Cubic Ag2Sn3Pb from first principles

This crystal was derived from CuSn2 (R-3m) by replacing 25% of the Sn by Pb in an ordered pattern, then replacing Cu by Ag.

How was it computed?
r2SCAN: meta-GGA DFT (our DFT code), gave the structure
PBEsol: plane-wave DFT (our DFT code), relaxed for itself
PET-OMat-S: machine-learned potential, relaxed for itself

Computing times, on virtual CPUs of a shared AMD EPYC server
Method | k-points | One run
r2SCAN (our DFT code) | 5×5×5 | 39 s on 1 CPU
PBEsol (our DFT code) | 5×5×5 | 32 s on 1 CPU
SCAN+rVV10 (VASP) | 5×5×5 | not given
r2SCAN (our DFT code, second run) | 5×5×5 | 28 s on 1 CPU
PET-OMat-S | n/a | under 1 s on 1 CPU
One run is the wall time to compute the 12-atom cell from scratch, at fixed geometry with those k-points, plus any analysis of its bands, orbitals and charges, which differs between methods.

r2SCAN: This metal's shear constants change too much with the k-mesh or smearing to give. The density of states is a broadened average over interpolated bands, and can be 20% or more from the value at the Fermi level itself.

Where are the atoms?
Cubic, Pn-3m (No. 224, origin choice 1), with a = 6.802 Å
Ag 4b (1/4, 1/4, 1/4)
Sn 6d (0, 0, 1/2)
Pb 2a (0, 0, 0)

What does the calculation predict?
Formation energy (eV/atom): r2SCAN gives 0.137, PBEsol gives 0.043, PET-OMat-S gives 0.051
Volume per atom (Å³): r2SCAN gives 26.22, PBEsol gives 25.52, PET-OMat-S gives 26.90
Bulk modulus (GPa): PET-OMat-S gives 45
Density of states within 0.4 eV of E_F (states/eV per atom): r2SCAN gives 0.57, PBEsol gives 0.58
Highest phonon at Γ (cm⁻¹): PBEsol gives 137, PET-OMat-S gives 123

It has no band gap in r2SCAN. With 7×7×7 k-points in place of 5×5×5, r2SCAN gives a density of states within 0.4 eV of E_F of 0.46 states/eV per atom.

What is known of its stability?
At 0 K, PET-OMat-S finds a vibration that is very soft or unstable. In r2SCAN it is unstable against its elements.